Relaxed structures: ZrN

Biaxial strain was applied to ZrN in the (001) plane. Positive strain is tensile. The atoms and the rest of the lattice relaxed, so that the only stress is the imposed one.

ZrN (Fm-3m), +1% biaxial strain in the (001) plane, relaxed in PBEsol (Quantum ESPRESSO):
{"group": "I4/mmm", "cell": {"a": 3.251, "c": 4.535}, "sites": [["N", "2a", 0, 0, 0], ["Zr", "2b", 0, 0, 0.5]]}

ZrN (Fm-3m), +2% biaxial strain in the (001) plane, relaxed in PBEsol (Quantum ESPRESSO):
{"group": "I4/mmm", "cell": {"a": 3.283, "c": 4.519}, "sites": [["N", "2a", 0, 0, 0], ["Zr", "2b", 0, 0, 0.5]]}

ZrN (Fm-3m), +2% biaxial strain in the (001) plane, other dimensions held, relaxed in PBEsol (Quantum ESPRESSO):
{"group": "I4/mmm", "cell": {"a": 3.283, "c": 4.551}, "sites": [["N", "2a", 0, 0, 0], ["Zr", "2b", 0, 0, 0.5]]}
